RuRh3 (P-6m2)

The starting structure is a calculated one from the Alexandria database (agm003190857).

How was it computed?
PBEsol: plane-wave DFT (our DFT code), gave the structure
HSE06: hybrid DFT (our DFT code), at the PBEsol geometry
SevenNet-0: machine-learned potential, relaxed for itself
HISS: hybrid DFT (our DFT code), at the PBEsol geometry

Computing times, on virtual CPUs of a shared AMD EPYC server
Method | k-points | One run
PBEsol (our DFT code) | 17×17×5 | 30 s on 1 CPU
r2SCAN (Quantum ESPRESSO) | 17×17×5 | not given
r2SCAN+SOC (VASP) | 17×17×5 | not given
HSE06 (our DFT code) | 14×14×4 | 94 s on 4 CPUs
HISS (our DFT code) | 14×14×4 | 83 s on 4 CPUs
RPA@r2SCAN (VASP) | n/a | not given
SevenNet-0 | n/a | under 1 s on 1 CPU
PBEsol+DMFT (w2dynamics) | 26×26×8 | not given
One run is the wall time to compute the 4-atom cell from scratch, at fixed geometry with those k-points, plus any analysis of its bands, orbitals and charges, which differs between methods. The RPA's time for a cell covers about twenty starts of its program, on the primitive cell and several k-meshes, which count as one run. DMFT's k-points and times are for primitive cells, which can have fewer atoms, and one run covers its bands and all the iterations of its loop.

HSE06 tends to make a metal's bands too wide and its moments too large, so a GGA is often nearer to measurement. HISS tends to make a metal's bands too wide and its moments too large, so a GGA is often nearer to measurement. HISS is a doubly range-separated hybrid on PBE, with exact exchange only at middle range. The density of states is a broadened average over interpolated bands, and can be 20% or more from the value at the Fermi level itself.

Where are the atoms?
data_RuRh3
_symmetry_space_group_name_H-M 'P-6m2'
_symmetry_Int_Tables_number 187
_cell_length_a 2.689
_cell_length_b 2.689
_cell_length_c 8.615
_cell_angle_alpha 90
_cell_angle_beta 90
_cell_angle_gamma 120
loop_
_atom_site_label
_atom_site_fract_x
_atom_site_fract_y
_atom_site_fract_z
Ru1 0.6667 0.3333 0
Rh1 0.6667 0.3333 0.5
Rh2 0 0 0.2453

What does the calculation predict?
Property | Method and value
Formation energy (eV/atom) | PBEsol gives 0.021, SevenNet-0 gives 0.042
Volume per atom (Å³) | PBEsol gives 13.49, SevenNet-0 gives 14.26
Bulk modulus (GPa) | PBEsol gives 306, SevenNet-0 gives 256
Density of states at E_F (states/eV per atom) | PBEsol gives 1.35, HSE06 gives 1.07, HISS gives 1.03
Shear modulus (GPa) | PBEsol gives 132, SevenNet-0 gives 54
Debye temperature from elasticity (K) | PBEsol gives 453, SevenNet-0 gives 296

It has no band gap in PBEsol, and the states at the Fermi level are mainly Rh d and Ru d. It has none in HSE06 or HISS either. Dynamical mean-field theory (PBEsol+DMFT in w2dynamics; U = 4.5 eV and J = 0.67 eV on Rh d; U = 4.7 eV and J = 0.62 eV on Ru d) describes the paramagnet at 600 K. Such results depend on U and J. The paramagnet is a Fermi liquid. It has a mass enhancement of 1.2 and no large unscreened d moment.

What is known of its stability?
At 0 K, PBEsol finds no imaginary vibration at the zone centre, though SevenNet-0 finds a vibration that is very soft or unstable. In PBEsol it is unstable against its elements. The RPA's numerical error is about 5 meV per atom in a crystal with a clear gap and 15 in one without, or at times three times that, so it doesn't resolve smaller differences. In RPA@r2SCAN (VASP), at the PBEsol geometry and so with some strain energy, this crystal's formation energy from the elements is 0.018 eV/atom.